Relaxed structures: FeTaF6

A uniaxial stress strained FeTaF6 along [001]. Positive strain is tensile. The atoms and the rest of the lattice relaxed, so that the only stress is the imposed one.

FeTaF6 (Fm-3m), spin-polarized, relaxed in r2SCAN+rVV10:
{"group": "Fm-3m", "cell": {"a": 8.006}, "sites": [["F", "24e", 0, 0, 0.2551], ["Fe", "4a", 0, 0, 0], ["Ta", "4b", 0, 0, 0.5]]}

FeTaF6 (Fm-3m), -2% uniaxial strain along [001], spin-polarized, relaxed in r2SCAN:
{"group": "I4/mmm", "cell": {"a": 5.738, "c": 7.87}, "sites": [["F", "4e", 0, 0, 0.2496], ["F", "8h", 0.2406, 0.2406, 0.5], ["Fe", "2a", 0, 0, 0], ["Ta", "2b", 0, 0, 0.5]]}

FeTaF6 (Fm-3m), -2% uniaxial strain along [001], spin-polarized, relaxed in PBEsol:
{"group": "I4/mmm", "cell": {"a": 5.703, "c": 7.869}, "sites": [["F", "4e", 0, 0, 0.2531], ["F", "8h", 0.2419, 0.2419, 0.5], ["Fe", "2a", 0, 0, 0], ["Ta", "2b", 0, 0, 0.5]]}

FeTaF6 (Fm-3m), -2% uniaxial strain along [001], spin-polarized, relaxed in r2SCAN+rVV10:
{"group": "I4/mmm", "cell": {"a": 5.718, "c": 7.845}, "sites": [["F", "4e", 0, 0, 0.2494], ["F", "8h", 0.2412, 0.2412, 0.5], ["Fe", "2a", 0, 0, 0], ["Ta", "2b", 0, 0, 0.5]]}

FeTaF6 (Fm-3m), -1% uniaxial strain along [001], spin-polarized, relaxed in r2SCAN:
{"group": "I4/mmm", "cell": {"a": 5.728, "c": 7.95}, "sites": [["F", "4e", 0, 0, 0.2509], ["F", "8h", 0.241, 0.241, 0.5], ["Fe", "2a", 0, 0, 0], ["Ta", "2b", 0, 0, 0.5]]}

FeTaF6 (Fm-3m), -1% uniaxial strain along [001], spin-polarized, relaxed in PBEsol:
{"group": "I4/mmm", "cell": {"a": 5.69, "c": 7.949}, "sites": [["F", "4e", 0, 0, 0.2549], ["F", "8h", 0.2425, 0.2425, 0.5], ["Fe", "2a", 0, 0, 0], ["Ta", "2b", 0, 0, 0.5]]}

FeTaF6 (Fm-3m), -1% uniaxial strain along [001], spin-polarized, relaxed in r2SCAN+rVV10:
{"group": "I4/mmm", "cell": {"a": 5.708, "c": 7.926}, "sites": [["F", "4e", 0, 0, 0.2506], ["F", "8h", 0.2416, 0.2416, 0.5], ["Fe", "2a", 0, 0, 0], ["Ta", "2b", 0, 0, 0.5]]}

FeTaF6 (Fm-3m), +1% uniaxial strain along [001], spin-polarized, relaxed in r2SCAN:
{"group": "I4/mmm", "cell": {"a": 5.675, "c": 8.11}, "sites": [["F", "4e", 0, 0, 0.2598], ["F", "8h", 0.245, 0.245, 0.5], ["Fe", "2a", 0, 0, 0], ["Ta", "2b", 0, 0, 0.5]]}

FeTaF6 (Fm-3m), +1% uniaxial strain along [001], spin-polarized, relaxed in PBEsol:
{"group": "I4/mmm", "cell": {"a": 5.667, "c": 8.109}, "sites": [["F", "4e", 0, 0, 0.259], ["F", "8h", 0.2436, 0.2436, 0.5], ["Fe", "2a", 0, 0, 0], ["Ta", "2b", 0, 0, 0.5]]}

FeTaF6 (Fm-3m), +1% uniaxial strain along [001], spin-polarized, relaxed in r2SCAN+rVV10:
{"group": "I4/mmm", "cell": {"a": 5.658, "c": 8.086}, "sites": [["F", "4e", 0, 0, 0.2592], ["F", "8h", 0.2455, 0.2455, 0.5], ["Fe", "2a", 0, 0, 0], ["Ta", "2b", 0, 0, 0.5]]}

FeTaF6 (Fm-3m), +2% uniaxial strain along [001], spin-polarized, relaxed in r2SCAN:
{"group": "I4/mmm", "cell": {"a": 5.669, "c": 8.191}, "sites": [["F", "4e", 0, 0, 0.2618], ["F", "8h", 0.2452, 0.2452, 0.5], ["Fe", "2a", 0, 0, 0], ["Ta", "2b", 0, 0, 0.5]]}

FeTaF6 (Fm-3m), +2% uniaxial strain along [001], spin-polarized, relaxed in PBEsol:
{"group": "I4/mmm", "cell": {"a": 5.657, "c": 8.19}, "sites": [["F", "4e", 0, 0, 0.2612], ["F", "8h", 0.244, 0.244, 0.5], ["Fe", "2a", 0, 0, 0], ["Ta", "2b", 0, 0, 0.5]]}

FeTaF6 (Fm-3m), +2% uniaxial strain along [001], spin-polarized, relaxed in r2SCAN+rVV10:
{"group": "I4/mmm", "cell": {"a": 5.651, "c": 8.166}, "sites": [["F", "4e", 0, 0, 0.2611], ["F", "8h", 0.2457, 0.2457, 0.5], ["Fe", "2a", 0, 0, 0], ["Ta", "2b", 0, 0, 0.5]]}

FeTaF6 (Fm-3m), +2% uniaxial strain along [001], other dimensions held, spin-polarized, relaxed in r2SCAN:
{"group": "I4/mmm", "cell": {"a": 5.678, "c": 8.191}, "sites": [["F", "4e", 0, 0, 0.2618], ["F", "8h", 0.2449, 0.2449, 0.5], ["Fe", "2a", 0, 0, 0], ["Ta", "2b", 0, 0, 0.5]]}

FeTaF6 (Fm-3m), +2% uniaxial strain along [001], other dimensions held, spin-polarized, relaxed in PBEsol:
{"group": "I4/mmm", "cell": {"a": 5.677, "c": 8.19}, "sites": [["F", "4e", 0, 0, 0.2611], ["F", "8h", 0.2434, 0.2434, 0.5], ["Fe", "2a", 0, 0, 0], ["Ta", "2b", 0, 0, 0.5]]}

FeTaF6 (Fm-3m), +2% uniaxial strain along [001], other dimensions held, spin-polarized, relaxed in r2SCAN+rVV10:
{"group": "I4/mmm", "cell": {"a": 5.661, "c": 8.166}, "sites": [["F", "4e", 0, 0, 0.2611], ["F", "8h", 0.2454, 0.2454, 0.5], ["Fe", "2a", 0, 0, 0], ["Ta", "2b", 0, 0, 0.5]]}
